Computed properties of CuCo5Se8 (F-43m)

CuCo5Se8 was built from CuCo5S8 (F-43m) by replacing S by Se.

How was it computed?
The geometry is from PBEsol (GPAW, 800 eV cutoff) under symmetry constraints.

Computing times, on virtual CPUs of a shared server
Method | k-points | One run
PBEsol (GPAW) | 6×6×6 | 2 min on 8 CPUs
One run is the wall time to compute the 14-atom cell from scratch, at fixed geometry with those k-points, plus any analysis of its bands, orbitals and charges, which differs between methods.

The density of states is a broadened average over interpolated bands, and can be 20% or more from the value at the Fermi level itself. The properties listed below are for a state with no moment on Co.

Where are the atoms?
data_CuCo5Se8
_symmetry_space_group_name_H-M 'F-43m'
_symmetry_Int_Tables_number 216
_cell_length_a 9.773
_cell_length_b 9.773
_cell_length_c 9.773
_cell_angle_alpha 90
_cell_angle_beta 90
_cell_angle_gamma 90
loop_
_atom_site_label
_atom_site_fract_x
_atom_site_fract_y
_atom_site_fract_z
Se1 0.1372 0.1372 0.1372
Se2 0.1177 0.1177 0.6177
Co1 0.1248 0.1248 0.3752
Co2 0.25 0.25 0.75
Cu1 0 0 0

What does the calculation predict?
Method | Formation energy (eV/atom) | Volume per atom (Å³) | Density of states within 0.4 eV of E_F (states/eV per atom)
PBEsol | −0.345 | 16.67 | 0.56

It has no band gap in PBEsol, and the states at the Fermi level are mainly Co d and Se p.